Computed properties of BaLaCuSe3 (Cmcm)

This crystal was derived from BaYCuSe3 (Cmcm) by replacing Y by La.

Our DFT code relaxed the cell in HSE06, with our DFT code's soft PAW datasets, plane waves to 420 eV, Gaussian smearing of 0.02 eV, and energies, forces and stresses corrected to twice the k-points along each axis by r2SCAN's change. A copy was also relaxed with r2SCAN (our DFT code) and the machine-learned potential PET-MAD-S 1.6.

Computing times, on virtual CPUs of a shared AMD EPYC server
Method | k-points | One run
HSE06 (our DFT code) | 5×5×2 | 97 s on 4 CPUs
r2SCAN (our DFT code) | 7×7×3 | 2.1 min on 1 CPU
r2SCAN+D3(BJ) (our DFT code) | 7×7×3 | 56 s on 2 CPUs
PBEsol0 (our DFT code) | 4×4×2 | 2.3 min on 2 CPUs
PET-MAD-S 1.6 | n/a | under 1 s on 1 CPU
One run is the wall time to compute the 12-atom cell from scratch, at fixed geometry with those k-points, plus any analysis of its bands, orbitals and charges, which differs between methods. Semilocal runs correct the energies, forces and stresses of HSE06 (our DFT code) and PBEsol0 (our DFT code) for a coarse k-mesh, and a single run's time leaves them out.

Orthorhombic, Cmcm (No. 63), with a = 4.301 Å, b = 14.055 Å, c = 11.180 Å
Cu 4c (0, 0.4698, 1/4)
Se 4c (0, 0.0718, 1/4), 8f (0, 0.3631, 0.0734)
La 4a (0, 0, 0)
Ba 4c (0, 0.7479, 1/4)

Ba has 6 Se at 3.28 to 3.34 Å; La has 6 Se at 2.97 to 3.00 Å; Cu has 4 Se at 2.48 to 2.58 Å.

At 0 K, HSE06 finds no imaginary vibration at the zone centre, though PBEsol in our DFT code finds almost no stiffness against one strain.

Property | HSE06 | r2SCAN | PET-MAD-S 1.6
Band gap (eV) | 2.02 | 1.45 | n/a
Formation energy (eV/atom) | −1.857 | −1.874 | −1.888
Volume per atom (Å³) | 28.16 | 28.12 | 27.98
Harmonic-mean electron mass (m_e) | n/a | 0.635 | n/a
Harmonic-mean hole mass (m_e) | n/a | 0.65 | n/a
Highest TO phonon at Γ (cm⁻¹) | 183 | 186 | 186

In HSE06 the gap is indirect. The hybrid PBEsol0 in our DFT code disagrees on the band gap, giving 2.56 eV. PBEsol in the program GPAW has no result, as it didn't converge within the allowed steps.